Relaxed structures from a DFT study of interstitial Mg in ZnTe (F-43m)

They can include metastable forms and reference structures, such as a clean host or a free molecule. Learned potentials proposed many of the starting structures, and made any amorphous part.

A periodic cell (MgTe64Zn64), relaxed in r2SCAN+rVV10:
129
Lattice="-12.1628 0 12.1628 0 12.1628 12.1628 -12.1628 12.1628 0" pbc="T T T"
Zn -3.044 0.019 3.038
Zn -3.041 6.081 3.041
Zn -6.08 9.12 3.039
Zn -13.723 10.568 4.516
Te -10.491 10.565 4.482
Te -13.73 13.831 4.516
Te -4.582 4.575 4.555
Te -7.578 7.57 4.551
Zn -6.118 0.021 6.108
Zn -9.122 3.042 6.083
Zn -3.074 3.1 6.095
Zn -12.141 6.05 6.103
Zn -6.081 6.076 6.088
Zn -0.002 6.083 6.079
Zn -9.063 9.08 6.085
Zn -3.043 9.122 6.081
Mg -12.185 12.111 6.07
Zn -6.083 12.162 6.078
Te -7.604 4.559 7.605
Te -10.642 7.606 7.603
Te -4.562 7.599 7.604
Te -7.599 10.64 7.605
Te -16.719 13.682 7.605
Te -10.601 13.713 7.642
Te -13.68 16.729 7.61
Te -13.769 10.563 7.761
Zn -9.122 0.002 9.123
Zn -12.161 3.042 9.122
Zn -6.084 3.04 9.119
Zn -9.126 6.083 9.119
Zn -3.043 6.082 9.121
Zn -6.083 9.121 9.119
Zn -0.003 9.122 9.118
Zn -9.11 12.161 9.134
Zn -3.041 12.161 9.119
Zn -12.163 15.209 9.127
Zn -6.085 15.2 9.12
Zn -9.127 18.238 9.117
Zn -12.161 9.078 9.184
Zn -15.253 12.172 9.191
Te -10.64 4.559 10.642
Te -7.605 7.602 10.639
Te -10.64 10.641 10.645
Te -4.567 10.64 10.637
Te -19.767 13.685 10.642
Te -13.683 13.685 10.646
Te -7.597 13.678 10.647
Te -16.725 16.722 10.64
Te -10.641 16.717 10.64
Te -13.682 19.754 10.634
Te -13.695 7.569 10.669
Te -16.754 10.627 10.667
Zn -12.135 0.02 12.127
Zn -3.057 9.102 12.128
Zn -12.167 18.225 12.143
Zn -9.126 3.04 12.161
Zn -12.157 6.075 12.166
Zn -6.087 6.081 12.157
Zn -15.207 9.121 12.166
Zn -9.126 9.122 12.161
Zn -18.253 12.168 12.16
Zn -12.167 12.162 12.161
Zn -6.084 12.161 12.16
Zn -15.21 15.2 12.158
Zn -9.124 15.199 12.159
Zn -3.042 15.201 12.163
Zn -6.081 18.24 12.163
Te -10.621 19.721 13.646
Te -13.673 22.793 13.598
Te -13.69 4.573 13.666
Te -16.725 7.596 13.684
Te -10.641 7.599 13.682
Te -19.745 10.627 13.658
Te -13.684 10.641 13.683
Te -7.608 10.64 13.676
Te -22.802 13.681 13.689
Te -16.728 13.681 13.68
Te -10.645 13.678 13.682
Te -4.571 13.68 13.674
Te -19.767 16.722 13.681
Te -13.684 16.71 13.67
Te -7.599 16.713 13.679
Te -16.728 19.76 13.68
Zn -12.148 3.098 15.173
Zn -9.122 6.082 15.2
Zn -12.163 9.121 15.201
Zn -6.117 9.103 15.187
Zn -21.222 12.17 15.16
Zn -15.207 12.164 15.2
Zn -9.125 12.161 15.203
Zn -18.249 15.2 15.198
Zn -12.166 15.201 15.201
Zn -6.082 15.201 15.202
Zn -15.23 18.199 15.177
Zn -9.113 18.23 15.201
Zn -12.125 21.234 15.157
Te -13.683 7.6 16.724
Te -16.724 10.641 16.723
Te -10.644 10.64 16.723
Te -19.761 13.684 16.724
Te -13.684 13.68 16.723
Te -7.608 13.684 16.723
Te -22.796 16.731 16.727
Te -16.736 16.71 16.723
Te -10.64 16.715 16.722
Te -13.69 19.671 16.716
Te -19.772 19.754 16.724
Te -16.81 22.794 16.733
Zn -9.126 9.122 18.241
Zn -12.164 12.164 18.243
Zn -21.279 15.21 18.243
Zn -15.205 15.201 18.241
Zn -18.263 18.226 18.24
Zn -15.248 21.239 18.278
Te -13.684 10.64 19.763
Te -16.725 13.678 19.762
Te -10.643 13.681 19.765
Te -19.767 16.716 19.766
Te -13.685 16.715 19.768
Te -16.761 19.723 19.784
Te -22.807 19.762 19.763
Te -19.774 22.801 19.771
Zn -15.207 18.232 21.293
Zn -18.258 21.279 21.291
Te -13.684 13.683 22.799
Te -16.728 16.713 22.808
Te -19.768 19.75 22.802
Te -22.799 22.8 22.796
Zn -21.279 21.279 24.313

A periodic cell (MgTe64Zn64, charge +1, atomic moments summing to 0.6 μB), relaxed in r2SCAN+rVV10:
129
Lattice="-12.1628 0 12.1628 0 12.1628 12.1628 -12.1628 12.1628 0" pbc="T T T"
Zn -6.093 3.052 3.053
Zn -9.107 6.063 3.053
Zn -13.731 10.569 4.506
Te -10.567 10.579 4.505
Te -13.733 13.75 4.513
Te -4.567 4.568 4.56
Te -7.583 7.582 4.558
Zn -6.11 0.03 6.113
Zn -9.123 3.041 6.091
Zn -3.077 3.077 6.102
Zn -12.132 6.054 6.113
Zn -6.077 6.077 6.094
Zn -9.079 9.076 6.099
Zn -3.042 9.123 6.081
Mg -12.096 12.214 6.153
Te -7.602 4.558 7.605
Te -10.636 7.597 7.609
Te -4.559 7.6 7.604
Te -7.6 10.64 7.599
Te -16.725 13.684 7.608
Te -13.682 16.724 7.6
Te -13.741 10.58 7.684
Te -10.539 13.781 7.704
Zn -9.122 0.01 9.122
Zn -12.153 3.041 9.122
Zn -6.09 3.047 9.128
Zn -15.192 6.064 9.137
Zn -9.115 6.072 9.13
Zn -3.05 6.08 9.118
Zn -18.262 9.133 9.135
Zn -6.083 9.113 9.117
Zn -6.081 15.199 9.117
Zn -9.128 18.246 9.117
Zn -12.147 9.076 9.168
Zn -9.086 12.148 9.159
Zn -15.25 12.177 9.168
Zn -12.178 15.238 9.156
Te -10.64 4.558 10.643
Te -7.603 7.601 10.642
Te -10.645 10.641 10.645
Te -4.564 10.636 10.635
Te -19.765 13.684 10.642
Te -13.685 13.679 10.643
Te -16.724 16.721 10.641
Te -13.688 19.76 10.636
Te -13.687 7.581 10.663
Te -16.739 10.633 10.661
Te -7.587 13.685 10.658
Te -10.638 16.733 10.655
Zn -12.131 0.031 12.134
Zn -6.096 6.068 12.148
Zn -21.272 9.134 12.145
Zn -3.078 9.086 12.13
Zn -12.184 18.229 12.147
Zn -9.116 3.047 12.154
Zn -15.191 3.052 12.151
Zn -18.241 6.085 12.166
Zn -12.151 6.077 12.169
Zn -15.202 9.123 12.17
Zn -9.127 9.113 12.161
Zn -6.093 12.142 12.151
Zn -18.248 12.174 12.164
Zn -12.169 12.161 12.169
Zn -15.214 15.2 12.16
Zn -9.127 15.199 12.164
Te -4.597 13.706 13.647
Te -10.608 19.714 13.639
Te -13.686 22.792 13.642
Te -13.685 4.568 13.678
Te -16.722 7.601 13.687
Te -10.64 7.6 13.685
Te -19.751 10.634 13.672
Te -13.684 10.641 13.686
Te -7.609 10.636 13.681
Te -22.8 13.685 13.683
Te -16.725 13.682 13.683
Te -10.647 13.678 13.683
Te -19.766 16.721 13.683
Te -13.689 16.715 13.68
Te -7.6 16.72 13.679
Te -16.736 19.751 13.671
Zn -3.107 12.217 15.138
Zn -12.099 21.204 15.123
Zn -12.143 3.078 15.169
Zn -15.202 6.086 15.206
Zn -9.125 6.08 15.195
Zn -18.239 9.123 15.206
Zn -12.163 9.123 15.203
Zn -6.114 9.087 15.168
Zn -21.245 12.178 15.162
Zn -15.206 12.165 15.202
Zn -9.131 12.159 15.204
Zn -18.247 15.2 15.193
Zn -12.169 15.197 15.203
Zn -15.242 18.21 15.165
Te -13.684 7.603 16.723
Te -16.721 10.641 16.724
Te -10.645 10.641 16.723
Te -19.764 13.679 16.722
Te -13.684 13.679 16.723
Te -7.607 13.679 16.725
Te -22.806 16.724 16.725
Te -16.727 16.715 16.718
Te -10.645 16.715 16.725
Te -13.69 19.717 16.718
Te -19.771 19.761 16.719
Te -16.764 22.793 16.721
Zn -12.167 6.091 18.24
Zn -9.13 9.124 18.239
Zn -18.238 12.161 18.238
Zn -12.165 12.164 18.242
Zn -21.25 15.239 18.229
Zn -15.204 15.197 18.238
Zn -18.259 18.231 18.224
Zn -15.281 21.209 18.308
Te -13.684 10.641 19.762
Te -16.724 13.678 19.76
Te -10.643 13.68 19.764
Te -19.752 16.735 19.77
Te -13.682 16.715 19.762
Te -16.766 19.718 19.798
Te -22.808 19.764 19.761
Te -19.771 22.804 19.763
Zn -12.168 9.124 21.277
Zn -15.203 12.159 21.276
Te -13.683 13.679 22.8
Te -16.728 16.72 22.807
Te -19.766 19.758 22.805
Te -22.807 22.804 22.798

A periodic cell (MgTe27Zn27, charge +2), relaxed in HSE06:
55
Lattice="9.1221 0 -9.1221 0 9.1221 -9.1221 9.1221 9.1221 0" pbc="T T T"
Te 10.635 10.624 -16.733
Te 13.673 13.673 -16.699
Te 16.723 16.715 -16.726
Te 10.649 7.588 -13.686
Te 7.595 10.644 -13.686
Te 13.682 10.662 -13.683
Te 10.669 13.674 -13.694
Mg 13.682 13.69 -13.681
Te 16.695 13.677 -13.673
Te 13.683 16.693 -13.685
Zn 9.129 9.13 -12.215
Zn 6.202 6.212 -12.044
Zn 12.052 12.06 -12.047
Te 10.649 4.552 -10.652
Te 13.685 7.586 -10.652
Te 4.559 10.644 -10.652
Te 7.595 13.68 -10.652
Te 13.694 13.678 -10.669
Te 7.67 7.663 -10.575
Te 10.59 10.586 -10.589
Te 16.728 10.628 -10.638
Te 10.641 16.716 -10.643
Zn 6.115 3.01 -9.108
Zn 9.125 6.026 -9.121
Zn 3.016 6.11 -9.108
Zn 6.029 9.129 -9.117
Zn 12.218 9.127 -9.127
Zn 9.122 12.217 -9.121
Zn 9.12 18.233 -9.124
Te 10.579 7.66 -7.668
Te 7.653 10.586 -7.655
Te 7.596 4.553 -7.595
Te 4.56 7.589 -7.594
Te 13.684 10.644 -7.595
Te 10.649 13.681 -7.594
Zn 12.047 6.206 -6.2
Zn 6.195 12.057 -6.19
Zn 6.113 0.015 -6.112
Zn 9.112 3.008 -6.114
Zn 3.049 3.054 -6.072
Zn 0.012 6.109 -6.107
Zn 6.074 6.076 -6.071
Zn 3.014 9.111 -6.108
Zn 9.119 9.127 -6.03
Te 4.561 4.557 -4.562
Te 7.594 7.589 -4.561
Te 10.648 10.645 -4.561
Zn 3.01 0.016 -3.011
Zn 0.012 3.01 -3.009
Zn 6.075 3.053 -3.05
Zn 3.05 6.076 -3.05
Zn 9.11 6.109 -3.016
Zn 6.109 9.11 -3.014
Zn 3.009 3.009 -0.013
Zn 6.107 6.107 -0.013

A periodic cell (MgTe27Zn27, charge +1, net moment 1 μB), relaxed in HSE06:
55
Lattice="9.1221 0 -9.1221 0 9.1221 -9.1221 9.1221 9.1221 0" pbc="T T T"
Zn 9.058 9.099 -18.148
Mg 12.256 12.262 -18.129
Te 16.707 16.734 -16.656
Te 10.606 10.64 -16.636
Te 13.784 13.811 -16.609
Zn 9.166 6.134 -15.169
Zn 15.236 12.192 -15.156
Zn 12.19 9.145 -15.147
Te 13.691 10.694 -13.656
Te 10.658 13.724 -13.656
Te 16.717 13.759 -13.677
Te 13.737 16.733 -13.687
Te 10.655 7.647 -13.643
Te 7.621 10.682 -13.644
Zn 9.079 3.156 -12.192
Zn 12.194 6.153 -12.151
Zn 3.123 9.095 -12.215
Zn 15.194 9.15 -12.159
Zn 6.103 6.133 -12.105
Zn 9.146 9.18 -12.123
Zn 12.172 12.214 -12.129
Te 4.627 10.639 -10.66
Te 10.627 4.653 -10.64
Te 7.625 7.648 -10.614
Te 13.694 7.649 -10.609
Te 10.658 10.691 -10.612
Te 16.709 10.681 -10.614
Te 7.612 13.723 -10.611
Te 13.694 13.726 -10.617
Te 10.65 16.739 -10.62
Zn 6.077 3.12 -9.066
Zn 3.081 6.118 -9.068
Zn 15.23 6.147 -9.117
Zn 9.115 6.154 -9.074
Zn 6.121 9.145 -9.079
Zn 12.174 9.182 -9.097
Zn 9.142 12.214 -9.099
Te 7.618 4.609 -7.569
Te 10.661 7.649 -7.577
Te 4.576 7.65 -7.57
Te 7.614 10.695 -7.58
Te 13.694 10.687 -7.577
Te 10.654 13.726 -7.577
Zn 6.098 0.08 -6.051
Zn 3.084 3.121 -6.071
Zn 6.092 6.13 -6.055
Zn 9.11 9.15 -6.078
Zn 9.105 3.106 -6.022
Zn 12.152 6.146 -6.041
Te 10.656 10.68 -4.563
Te 4.578 4.609 -4.528
Te 7.609 7.643 -4.539
Zn 6.12 3.105 -3.038
Zn 9.107 6.107 -3.039
Zn 1.49 1.504 -1.542

A periodic cell (MgTe27Zn27), relaxed in HSE06:
55
Lattice="9.1221 0 -9.1221 0 9.1221 -9.1221 9.1221 9.1221 0" pbc="T T T"
Zn 9.086 9.125 -18.169
Mg 12.163 12.155 -18.212
Te 13.722 13.741 -16.674
Te 16.7 16.731 -16.666
Te 10.567 10.626 -16.557
Zn 9.139 6.13 -15.163
Zn 15.227 12.223 -15.167
Zn 12.18 9.153 -15.136
Te 13.697 10.698 -13.66
Te 10.662 13.733 -13.658
Te 16.737 13.73 -13.656
Te 13.729 16.729 -13.693
Te 10.653 7.639 -13.647
Te 7.619 10.681 -13.644
Zn 3.102 9.116 -12.185
Zn 9.136 3.124 -12.134
Zn 6.111 6.132 -12.13
Zn 12.195 6.17 -12.146
Zn 9.147 9.174 -12.127
Zn 15.197 9.173 -12.142
Zn 12.177 12.219 -12.133
Te 4.699 10.626 -10.691
Te 10.626 4.732 -10.64
Te 7.622 7.644 -10.617
Te 13.703 7.651 -10.607
Te 10.659 10.693 -10.614
Te 16.668 10.689 -10.591
Te 7.614 13.73 -10.607
Te 13.697 13.737 -10.62
Te 10.653 16.7 -10.616
Zn 6.065 3.121 -9.068
Zn 3.075 6.117 -9.074
Zn 15.209 6.127 -9.094
Zn 9.122 6.175 -9.076
Zn 6.134 9.155 -9.088
Zn 12.176 9.178 -9.095
Zn 9.141 12.217 -9.092
Te 7.614 4.619 -7.568
Te 4.574 7.661 -7.574
Te 10.665 7.652 -7.567
Te 7.614 10.698 -7.572
Te 13.696 10.687 -7.576
Te 10.653 13.733 -7.572
Zn 6.099 0.063 -6.051
Zn 3.086 3.12 -6.081
Zn 6.094 6.147 -6.053
Zn 12.179 6.125 -6.065
Zn 9.13 9.171 -6.07
Zn 9.097 3.115 -6.002
Te 10.681 10.688 -4.601
Te 4.583 4.616 -4.529
Te 7.617 7.657 -4.53
Zn 6.138 3.108 -3.037
Zn 9.118 6.109 -3.029
Zn 1.5 1.502 -1.533

A periodic cell (MgTe27Zn27, charge -2), relaxed in HSE06:
55
Lattice="9.1221 0 -9.1221 0 9.1221 -9.1221 9.1221 9.1221 0" pbc="T T T"
Te 10.673 10.681 -16.73
Te 13.72 13.752 -16.728
Te 16.73 16.783 -16.716
Zn 9.082 12.07 -15.099
Te 10.745 7.611 -13.776
Te 16.739 13.799 -13.776
Te 13.611 16.905 -13.783
Te 13.742 10.684 -13.704
Te 10.657 13.711 -13.721
Te 7.801 10.456 -13.539
Zn 15.155 15.414 -12.399
Zn 6.232 12.089 -12.263
Zn 12.143 12.153 -12.207
Zn 8.617 3.772 -11.484
Zn 10.335 7.916 -11.105
Te 11.036 4.41 -10.826
Te 10.534 10.731 -10.787
Te 13.74 7.602 -10.714
Te 7.45 7.776 -10.703
Te 4.629 10.662 -10.677
Te 7.618 13.697 -10.67
Te 13.638 13.721 -10.659
Te 10.681 16.781 -10.675
Te 16.719 10.615 -10.592
Zn 7.128 5.131 -10.251
Mg 9.435 6.098 -9.367
Zn 11.935 9.014 -9.317
Zn 3.032 6.148 -9.116
Zn 0.035 9.133 -9.112
Zn 6.045 9.188 -9.078
Zn 3.176 12.12 -9.088
Zn 9.169 12.212 -9.148
Zn 15.146 12.045 -9.015
Te 13.543 10.531 -7.677
Te 4.587 7.62 -7.593
Te 7.64 10.677 -7.601
Te 10.685 13.697 -7.617
Te 7.631 4.543 -7.545
Te 10.591 7.669 -7.467
Zn 6.146 0.219 -6.084
Zn 0.073 6.149 -6.143
Zn 6.141 6.111 -6.08
Zn 12.168 6.147 -6.094
Zn 3.086 9.169 -6.103
Zn 12.146 12.091 -6.082
Zn 6.134 12.228 -6.113
Zn 9.209 9.278 -5.957
Te 4.694 4.464 -4.67
Te 7.647 7.647 -4.572
Te 10.536 10.882 -4.444
Zn 3.234 6.077 -3.252
Zn 2.977 0.183 -3.111
Zn 9.15 6.113 -3.041
Zn 6.128 9.148 -3.049
Zn 6.138 6.143 -0.035

A periodic cell (MgTe27Zn27, charge -1, net moment 1 μB), relaxed in HSE06:
55
Lattice="9.1221 0 -9.1221 0 9.1221 -9.1221 9.1221 9.1221 0" pbc="T T T"
Zn 12.237 12.201 -18.203
Te 10.672 10.68 -16.74
Te 13.741 13.71 -16.714
Te 16.762 16.731 -16.724
Zn 6.162 9.126 -15.128
Zn 9.17 12.066 -15.079
Te 10.79 7.566 -13.786
Te 16.737 13.776 -13.756
Te 13.572 16.772 -13.759
Te 13.725 10.662 -13.678
Te 10.682 13.692 -13.667
Te 7.763 10.472 -13.533
Zn 15.105 15.259 -12.32
Zn 6.182 12.081 -12.142
Zn 12.211 12.181 -12.143
Zn 9.152 15.231 -12.148
Zn 9.392 8.873 -11.972
Zn 8.556 3.833 -11.446
Te 11.078 4.294 -11.034
Te 13.72 7.63 -10.652
Te 7.247 7.803 -10.659
Te 4.528 10.658 -10.661
Te 16.728 10.636 -10.58
Te 10.724 10.672 -10.589
Te 7.643 13.679 -10.641
Te 13.747 13.673 -10.582
Te 10.686 16.74 -10.638
Mg 9.841 6.619 -10.304
Zn 7.473 5.232 -9.898
Zn 3.063 6.098 -9.113
Zn 0.039 9.13 -9.119
Zn 9.157 12.184 -9.104
Zn 12.148 9.066 -9.047
Zn 5.935 9.277 -8.983
Zn 6.067 2.9 -8.95
Te 10.518 7.475 -7.729
Te 4.58 7.586 -7.557
Te 7.64 10.654 -7.574
Te 10.711 13.653 -7.594
Te 13.649 10.544 -7.499
Te 7.57 4.47 -7.4
Zn 12.117 6.104 -6.176
Zn 0.08 6.097 -6.14
Zn 9.256 9.13 -6.106
Zn 3.092 9.177 -6.125
Zn 6.134 12.189 -6.064
Zn 6.129 6.108 -6.017
Zn 12.126 12.081 -5.982
Te 4.706 4.451 -4.61
Te 7.662 7.641 -4.558
Te 10.487 10.742 -4.501
Zn 3.298 6.105 -3.215
Zn 12.077 9.232 -3.127
Zn 6.142 9.159 -3.031
Zn 6.123 6.109 -0.021

A periodic cell (MgTe27Zn27, charge +2), relaxed in DD-RSH-CAM:
55
Lattice="9.1221 0 -9.1221 0 9.1221 -9.1221 9.1221 9.1221 0" pbc="T T T"
Te 10.634 10.624 -16.734
Te 13.675 13.675 -16.697
Te 16.724 16.716 -16.728
Te 10.65 7.588 -13.682
Te 7.593 10.646 -13.683
Te 13.681 10.665 -13.683
Te 10.671 13.676 -13.692
Mg 13.683 13.69 -13.681
Te 16.695 13.679 -13.676
Te 13.683 16.692 -13.684
Zn 9.129 9.13 -12.22
Zn 6.213 6.221 -12.033
Zn 12.043 12.051 -12.039
Te 10.651 4.555 -10.653
Te 13.681 7.587 -10.652
Te 4.562 10.646 -10.654
Te 7.594 13.676 -10.653
Te 13.691 13.68 -10.67
Te 7.678 7.671 -10.566
Te 10.588 10.582 -10.586
Te 16.729 10.626 -10.636
Te 10.64 16.717 -10.642
Zn 6.113 3.01 -9.109
Zn 9.124 6.017 -9.121
Zn 3.016 6.109 -9.107
Zn 6.023 9.129 -9.116
Zn 12.222 9.127 -9.126
Zn 9.123 12.218 -9.121
Zn 9.121 18.231 -9.124
Te 10.571 7.666 -7.676
Te 7.656 10.582 -7.658
Te 7.594 4.556 -7.593
Te 4.564 7.588 -7.593
Te 13.682 10.647 -7.593
Te 10.651 13.678 -7.593
Zn 12.037 6.216 -6.21
Zn 6.203 12.049 -6.199
Zn 6.112 0.014 -6.111
Zn 9.112 3.009 -6.113
Zn 3.05 3.053 -6.072
Zn 0.013 6.109 -6.107
Zn 6.074 6.075 -6.071
Zn 3.014 9.11 -6.108
Zn 9.119 9.128 -6.026
Te 4.561 4.557 -4.562
Te 7.594 7.588 -4.564
Te 10.65 10.647 -4.564
Zn 3.05 6.074 -3.05
Zn 3.011 0.015 -3.012
Zn 0.011 3.01 -3.01
Zn 6.074 3.053 -3.05
Zn 9.11 6.107 -3.017
Zn 6.108 9.109 -3.015
Zn 3.011 3.009 -0.013
Zn 6.106 6.105 -0.014

A periodic cell (MgTe27Zn27, charge +1, net moment 1 μB), relaxed in DD-RSH-CAM:
55
Lattice="9.1221 0 -9.1221 0 9.1221 -9.1221 9.1221 9.1221 0" pbc="T T T"
Mg 12.262 12.267 -18.125
Zn 18.162 18.201 -18.132
Te 10.604 10.642 -16.649
Te 13.787 13.817 -16.606
Te 16.695 16.724 -16.642
Zn 9.174 6.133 -15.169
Zn 12.189 9.147 -15.151
Zn 15.234 12.184 -15.158
Te 13.693 10.692 -13.652
Te 10.657 13.725 -13.651
Te 16.705 13.773 -13.688
Te 13.751 16.722 -13.699
Te 10.655 7.649 -13.642
Te 7.623 10.681 -13.643
Zn 9.061 3.172 -12.21
Zn 15.202 9.153 -12.156
Zn 12.26 18.198 -12.232
Zn 6.102 6.133 -12.097
Zn 12.194 6.15 -12.15
Zn 9.146 9.179 -12.123
Zn 12.172 12.213 -12.128
Te 4.615 10.641 -10.662
Te 10.63 4.64 -10.638
Te 7.626 7.65 -10.614
Te 13.694 7.655 -10.611
Te 10.658 10.692 -10.612
Te 16.72 10.684 -10.611
Te 7.619 13.724 -10.613
Te 13.693 13.726 -10.615
Te 10.652 16.75 -10.618
Zn 6.08 3.116 -9.069
Zn 3.078 6.12 -9.071
Zn 15.23 6.146 -9.126
Zn 9.117 6.15 -9.074
Zn 6.117 9.147 -9.079
Zn 12.174 9.182 -9.097
Zn 9.143 12.212 -9.098
Te 7.616 4.608 -7.568
Te 4.577 7.649 -7.57
Te 10.659 7.654 -7.577
Te 7.618 10.692 -7.578
Te 13.693 10.689 -7.578
Te 10.655 13.726 -7.578
Zn 6.098 0.088 -6.051
Zn 3.08 3.117 -6.068
Zn 6.091 6.129 -6.055
Zn 9.113 9.153 -6.069
Zn 9.108 3.106 -6.025
Zn 12.143 6.146 -6.041
Te 10.659 10.683 -4.552
Te 4.578 4.608 -4.53
Te 7.609 7.643 -4.539
Zn 6.118 3.105 -3.036
Zn 9.11 6.114 -3.037
Zn 1.494 1.506 -1.538

A periodic cell (MgTe27Zn27), relaxed in DD-RSH-CAM:
55
Lattice="9.1221 0 -9.1221 0 9.1221 -9.1221 9.1221 9.1221 0" pbc="T T T"
Zn 9.069 9.106 -18.154
Mg 12.165 12.161 -18.214
Te 13.718 13.74 -16.677
Te 16.69 16.721 -16.654
Te 10.568 10.63 -16.573
Zn 9.144 6.128 -15.162
Zn 15.224 12.217 -15.169
Zn 12.179 9.158 -15.139
Te 13.7 10.697 -13.656
Te 10.661 13.737 -13.653
Te 16.73 13.735 -13.662
Te 13.741 16.719 -13.703
Te 10.652 7.642 -13.648
Te 7.621 10.679 -13.643
Zn 3.117 9.098 -12.202
Zn 9.125 3.132 -12.146
Zn 6.111 6.129 -12.125
Zn 12.196 6.168 -12.146
Zn 9.147 9.174 -12.126
Zn 15.206 9.176 -12.138
Zn 12.177 12.217 -12.133
Te 4.685 10.63 -10.692
Te 10.629 4.723 -10.638
Te 7.622 7.647 -10.618
Te 13.704 7.657 -10.61
Te 10.66 10.693 -10.613
Te 16.677 10.693 -10.586
Te 7.62 13.734 -10.608
Te 13.696 13.736 -10.619
Te 10.655 16.71 -10.613
Zn 6.067 3.119 -9.069
Zn 3.074 6.117 -9.075
Zn 15.206 6.125 -9.101
Zn 9.121 6.172 -9.074
Zn 6.13 9.159 -9.089
Zn 12.176 9.177 -9.095
Zn 9.141 12.215 -9.092
Te 7.614 4.618 -7.566
Te 4.573 7.663 -7.574
Te 10.662 7.656 -7.565
Te 7.617 10.696 -7.568
Te 13.695 10.689 -7.577
Te 10.653 13.734 -7.573
Zn 6.098 0.07 -6.052
Zn 3.083 3.119 -6.08
Zn 6.093 6.148 -6.053
Zn 12.172 6.123 -6.066
Zn 9.133 9.174 -6.062
Zn 9.101 3.114 -6.003
Te 10.687 10.691 -4.593
Te 4.584 4.616 -4.53
Te 7.617 7.659 -4.53
Zn 6.138 3.109 -3.036
Zn 9.121 6.117 -3.026
Zn 1.502 1.495 -1.529

A periodic cell (MgTe27Zn27, charge -1, net moment 1 μB), relaxed in DD-RSH-CAM:
55
Lattice="9.1221 0 -9.1221 0 9.1221 -9.1221 9.1221 9.1221 0" pbc="T T T"
Zn 12.241 12.204 -18.195
Te 10.665 10.688 -16.743
Te 13.746 13.715 -16.709
Te 16.761 16.739 -16.727
Zn 6.163 9.125 -15.119
Zn 9.173 12.062 -15.067
Te 10.788 7.57 -13.794
Te 16.736 13.782 -13.765
Te 13.545 16.786 -13.762
Te 13.724 10.665 -13.679
Te 10.692 13.693 -13.663
Te 7.774 10.464 -13.525
Zn 15.107 15.275 -12.33
Zn 6.184 12.069 -12.142
Zn 12.221 12.188 -12.137
Zn 9.153 15.227 -12.149
Zn 9.405 8.881 -11.975
Zn 8.565 3.822 -11.458
Te 11.084 4.314 -11.019
Te 13.714 7.635 -10.65
Te 7.264 7.824 -10.67
Te 4.532 10.648 -10.653
Te 16.728 10.63 -10.575
Te 10.729 10.68 -10.585
Te 7.636 13.681 -10.646
Te 13.774 13.67 -10.58
Te 10.697 16.732 -10.644
Mg 9.848 6.618 -10.303
Zn 7.462 5.245 -9.892
Zn 3.075 6.09 -9.122
Zn 0.048 9.122 -9.124
Zn 9.15 12.187 -9.107
Zn 12.121 9.042 -9.041
Zn 5.939 9.275 -8.977
Zn 6.065 2.881 -8.927
Te 10.472 7.446 -7.733
Te 4.579 7.578 -7.558
Te 7.643 10.654 -7.576
Te 10.724 13.649 -7.603
Te 13.618 10.528 -7.479
Te 7.594 4.463 -7.398
Zn 0.084 6.095 -6.154
Zn 12.105 6.104 -6.186
Zn 9.252 9.126 -6.103
Zn 3.092 9.187 -6.134
Zn 6.136 12.183 -6.067
Zn 6.144 6.113 -6.031
Zn 12.111 12.083 -5.96
Te 4.733 4.449 -4.627
Te 7.66 7.641 -4.552
Te 10.448 10.752 -4.491
Zn 3.31 6.108 -3.228
Zn 12.06 9.25 -3.127
Zn 6.139 9.157 -3.031
Zn 6.12 6.112 -0.024

A periodic cell (MgTe27Zn27, charge -2), relaxed in DD-RSH-CAM:
55
Lattice="9.1221 0 -9.1221 0 9.1221 -9.1221 9.1221 9.1221 0" pbc="T T T"
Te 10.667 10.693 -16.737
Te 13.723 13.758 -16.722
Te 16.721 16.783 -16.72
Zn 9.078 12.058 -15.081
Te 10.74 7.617 -13.789
Te 16.735 13.804 -13.776
Te 13.586 16.927 -13.794
Te 13.752 10.689 -13.701
Te 10.665 13.712 -13.724
Te 7.828 10.422 -13.514
Zn 15.141 15.429 -12.414
Zn 6.249 12.07 -12.262
Zn 12.144 12.148 -12.205
Zn 9.153 15.228 -12.162
Zn 8.644 3.758 -11.497
Zn 10.316 7.923 -11.133
Te 11.052 4.433 -10.803
Te 10.517 10.722 -10.797
Te 13.733 7.604 -10.721
Te 7.467 7.783 -10.713
Te 4.633 10.656 -10.676
Te 7.609 13.705 -10.669
Te 13.647 13.719 -10.667
Te 10.684 16.776 -10.678
Te 16.724 10.613 -10.588
Zn 7.137 5.139 -10.238
Mg 9.454 6.104 -9.362
Zn 11.922 9 -9.314
Zn 9.161 12.211 -9.152
Zn 3.04 6.145 -9.123
Zn 0.04 9.124 -9.112
Zn 6.052 9.184 -9.077
Zn 3.189 12.118 -9.079
Zn 15.139 12.029 -9.003
Te 13.518 10.52 -7.667
Te 4.587 7.618 -7.592
Te 7.644 10.673 -7.601
Te 10.692 13.695 -7.628
Te 7.651 4.535 -7.547
Te 10.564 7.676 -7.458
Zn 0.068 6.144 -6.155
Zn 6.155 0.228 -6.077
Zn 6.155 6.113 -6.09
Zn 12.162 6.148 -6.104
Zn 3.09 9.186 -6.109
Zn 12.131 12.088 -6.068
Zn 6.137 12.226 -6.117
Zn 9.199 9.286 -5.936
Te 4.724 4.448 -4.686
Te 7.642 7.642 -4.559
Te 10.496 10.913 -4.416
Zn 3.243 6.073 -3.27
Zn 2.958 0.199 -3.109
Zn 6.129 9.146 -3.043
Zn 6.128 6.147 -0.04
